Relaxed structures: Sr2Ir2GaGe

In Sr2Ir2GaGe, a fraction x of the Ge atoms was replaced by Si. Every composition used one cell of 12 atoms with 2 of these sites, and the atoms and the lattice relaxed.

Sr2Ir2GaGe (P4mm), relaxed in BEEF-vdW (VASP):
{"group": "P4mm", "cell": {"a": 4.355, "c": 7.56}, "sites": [["Ga", "1a", 0, 0, 0.5022], ["Ge", "1b", 0.5, 0.5, 0.8551], ["Ir", "2c", 0, 0.5, 0.6843], ["Sr", "1a", 0, 0, 0.9951], ["Sr", "1b", 0.5, 0.5, 0.3661]]}

Sr2Ir2GaGe (P4mm), relaxed in vdW-DF-cx (SIESTA):
{"group": "P4mm", "cell": {"a": 4.296, "c": 7.312}, "sites": [["Ga", "1b", 0.5, 0.5, 0.4953], ["Ge", "1a", 0, 0, 0.8634], ["Ir", "2c", 0, 0.5, 0.6838], ["Sr", "1a", 0, 0, 0.3612], ["Sr", "1b", 0.5, 0.5, 0.9995]]}

Sr4Ir4Ga2SiGe (I4mm), relaxed in BEEF-vdW (VASP):
{"group": "I4mm", "cell": {"a": 6.111, "c": 15.258}, "sites": [["Ga", "4b", 0, 0.5, 0.2515], ["Ge", "2a", 0, 0, 0.9291], ["Ir", "8c", 0.2485, 0.2485, 0.3437], ["Si", "2a", 0, 0, 0.4163], ["Sr", "2a", 0, 0, 0.1828], ["Sr", "2a", 0, 0, 0.6836], ["Sr", "4b", 0, 0.5, 0.4987]]}

Sr4Ir4Ga2SiGe (I4mm), relaxed in vdW-DF-cx (SIESTA):
{"group": "I4mm", "cell": {"a": 6.038, "c": 14.742}, "sites": [["Ga", "4b", 0, 0.5, 0.2482], ["Ge", "2a", 0, 0, 0.9336], ["Ir", "8c", 0.2492, 0.2492, 0.3434], ["Si", "2a", 0, 0, 0.4203], ["Sr", "2a", 0, 0, 0.1807], ["Sr", "2a", 0, 0, 0.6807], ["Sr", "4b", 0, 0.5, 0.0009]]}

Sr2Ir2GaSi (P4mm), relaxed in PBEsol (VASP):
{"group": "P4mm", "cell": {"a": 4.216, "c": 7.602}, "sites": [["Ga", "1a", 0, 0, 0.5052], ["Ir", "2c", 0, 0.5, 0.6891], ["Si", "1b", 0.5, 0.5, 0.8377], ["Sr", "1a", 0, 0, 0.0011], ["Sr", "1b", 0.5, 0.5, 0.3649]]}

Sr2Ir2GaSi (P4mm), relaxed in BEEF-vdW (VASP):
{"group": "P4mm", "cell": {"a": 4.288, "c": 7.695}, "sites": [["Ga", "1a", 0, 0, 0.5041], ["Ir", "2c", 0, 0.5, 0.6901], ["Si", "1b", 0.5, 0.5, 0.8368], ["Sr", "1a", 0, 0, 0.9994], ["Sr", "1b", 0.5, 0.5, 0.3666]]}

Sr2Ir2GaSi (P4mm), relaxed in vdW-DF-cx (SIESTA):
{"group": "P4mm", "cell": {"a": 4.246, "c": 7.422}, "sites": [["Ga", "1a", 0, 0, 0.4975], ["Ir", "2c", 0, 0.5, 0.6895], ["Si", "1b", 0.5, 0.5, 0.8452], ["Sr", "1a", 0, 0, 0.0039], ["Sr", "1b", 0.5, 0.5, 0.3616]]}
